Relaxed structures: TaNb2AsP2

In TaNb2AsP2, one P atom in 12 (site 3 of 4) was replaced by Si or S. All runs used one cell of 36 atoms, in which the atoms and the lattice relaxed.

Si substituting for P (site 3 of 4) in TaNb2AsP2 (Cm), 1 in 12, relaxed in PBE (GPAW):
36
Lattice="-6.0103 5.0924 0.0076 6.0103 5.0924 -0.0076 2.8418 0 -9.7485" pbc="T T T"
As 3.777 3.395 -9.485
As -2.239 5.086 -9.451
As 3.772 6.796 -9.458
Nb -0.33 3.395 -8.907
Nb 5.679 5.092 -8.924
Nb -0.331 6.79 -8.917
Nb 2.339 1.703 -8.084
Nb 2.339 5.087 -8.084
Nb 2.332 8.487 -8.084
P 6.051 3.395 -7.039
P 0.045 5.096 -7.036
P 6.055 6.787 -7.044
P 2.792 3.395 -6.23
P -3.205 5.085 -6.241
P 2.805 6.797 -6.249
Nb -1.363 3.395 -5.76
Nb 4.64 5.091 -5.76
Nb -1.37 6.791 -5.752
Ta 1.451 1.671 -4.912
Ta 1.451 5.119 -4.912
Ta 1.453 8.487 -4.89
As 5.054 3.395 -3.815
As -0.928 5.082 -3.813
As 5.083 6.8 -3.821
Si 1.845 3.395 -2.993
P -4.155 5.092 -2.981
P 1.855 6.79 -2.989
Ta -2.351 3.395 -2.376
Ta 3.679 5.111 -2.373
Ta -2.332 6.771 -2.366
Nb 0.481 8.487 -1.65
Nb 0.472 1.67 -1.634
Nb 0.472 5.12 -1.634
P -1.827 1.707 -0.522
P -1.827 5.082 -0.522
P -1.831 8.487 -0.54

S substituting for P (site 3 of 4) in TaNb2AsP2 (Cm), 1 in 12, relaxed in PBE (GPAW):
36
Lattice="-6.0234 5.0711 0.0023 6.0234 5.0711 -0.0023 2.8394 0 -9.7203" pbc="T T T"
As 3.776 3.381 -9.429
As -2.242 5.073 -9.433
As 3.781 6.76 -9.435
Nb -0.334 3.381 -8.89
Nb 5.688 5.07 -8.891
Nb -0.335 6.763 -8.889
Nb 2.328 1.689 -8.064
Nb 2.328 5.073 -8.064
Nb 2.331 8.452 -8.065
P 0.039 5.073 -7.008
P 6.062 6.76 -7.01
P 0.043 8.452 -7.009
P 2.798 3.381 -6.226
P -3.224 5.073 -6.222
P 2.8 6.76 -6.224
Nb -1.381 3.381 -5.739
Nb 4.64 5.069 -5.746
Nb -1.383 6.763 -5.744
Ta 1.448 1.687 -4.879
Ta 1.448 5.075 -4.879
Ta 1.449 8.452 -4.876
As 5.08 3.381 -3.802
As -0.95 5.077 -3.805
As 5.074 6.756 -3.807
S 1.857 3.381 -2.976
P -4.167 5.073 -2.974
P 1.857 6.76 -2.976
Ta -2.355 3.381 -2.377
Ta 3.667 5.072 -2.376
Ta -2.356 6.76 -2.374
Nb 0.48 1.691 -1.642
Nb 0.48 5.07 -1.642
Nb 0.485 8.452 -1.641
P -1.826 1.686 -0.536
P -1.826 5.076 -0.536
P -1.824 8.452 -0.534
